Magnetic moments of Ho2VFeO6 (P21/c)

The starting structure is Materials Project mp-1224186.

Method
VASP relaxed the atoms and the lattice in PBE+U, with PBE PAW potentials (O, V_pv, Fe_pv, Ho_3), a 520 eV cutoff, Gaussian smearing of 0.05 eV, U = 3.25 eV on V d, U = 5.3 eV on Fe d and 5×4×3 k-points along the computed cell's own vectors. r2SCAN was run once at that geometry, with no U, from the same starting spins. The spins are collinear and spin–orbit coupling is left out, so no moment has an orbital part. An atom's moment is the part within a sphere round it, so the atoms' moments needn't add up to the cell's. In a test, such moments on V to Ni lay typically 0.2 to 0.4 μB from measured ordered moments. In a test, a search of spin orders like the one below ended with antiparallel spins for three in four known antiferromagnets, and with parallel ones for seven in eight ferromagnets.

Computing times, on virtual CPUs of a shared server
Method | k-points | Work | Runs | Total CPU time
PBE+U (VASP) | 5×4×3 | 1 cell of 20 atoms, relaxed | 16 | 37 h
r2SCAN (VASP) | 5×4×3 | 1 cell of 20 atoms, fixed geometry | 1 | 2.2 h
A total includes any relaxation, mostly from another method's geometry, and further runs for band edges, spin states, other properties or references, whose cells and meshes can differ.

The 4f electrons of Ho are frozen in the core, as in Ho³⁺, so no computed moment includes theirs. By Hund's rules the free ion has 10 μB, from spin and orbit together, and a crystal's field can lower that. The PBE+U formation energy is against the pure elements, each relaxed by the same method but with no U on V or Fe. It includes the fitted corrections of Wang et al. (2021) that the Materials Project uses: −0.687 eV for each O, −1.700 eV for each V and −2.256 eV for each Fe. In a test on known compounds, such values lay typically 0.05 eV per atom from measured enthalpies, and over 0.18 in one case of ten. It doesn't show whether the crystal is stable against other compounds.

Structure
The crystal is monoclinic (P21/c). Its 20-atom cell in POSCAR format:
Ho2VFeO6
1.0
5.3037 0 0.0071
0 5.6462 0
-5.2844 0 7.6744
O V Fe Ho
12 2 2 4
Direct
0.3714 0.0448 0.7509
0.6286 0.5448 0.7491
0.6286 0.9552 0.2491
0.3714 0.4552 0.2509
0.1289 0.1965 0.939
0.8711 0.6965 0.561
0.2467 0.8047 0.438
0.7533 0.3047 0.062
0.8711 0.8035 0.061
0.1289 0.3035 0.439
0.7533 0.1953 0.562
0.2467 0.6953 0.938
0.5 0 0
0.5 0.5 0.5
0 0 0.5
0 0.5 0
0.2266 0.4301 0.7487
0.7734 0.9301 0.7513
0.7734 0.5699 0.2513
0.2266 0.0699 0.2487

Spin moments in μB, without the 4f electrons of Ho, in the same order of atoms:
PBE+U: 0.08 0.08 0.08 0.08 0.08 0.08 0.09 0.09 0.08 0.08 0.09 0.09 −1.76 −1.76 4.26 4.26 0.00 0.00 0.00 0.00
r2SCAN: 0.09 0.09 0.09 0.09 0.09 0.09 0.10 0.10 0.09 0.09 0.10 0.10 −1.59 −1.59 4.03 4.03 0.00 0.00 0.00 0.00

Results
Property | Method and value
Net spin moment of the 20-atom cell, without the 4f electrons of Ho | PBE+U gives 6.00 μB, r2SCAN gives 6.00 μB
Formation energy | PBE+U gives −3.101 eV/atom
Volume | PBE+U gives 11.50 Å³ per atom

In PBE+U the state given has antiparallel spins that don't cancel, and a gap at the computed k-points. Its spins started with sizes of 3 μB on V and 5 μB on Fe. The crystal was first relaxed from a start with parallel spins, and two other patterns of signs were then tried at that geometry. The lower lay 30 meV per atom of Fe or V below the first state, so it was relaxed in its turn and is the one given. The first had parallel spins, with a net moment of 14.00 μB for this cell. An order that wasn't tried may lie lower. The relaxation kept the symmetry of the atoms and their starting spins. Any distortions of under 0.02 Å were then averaged out.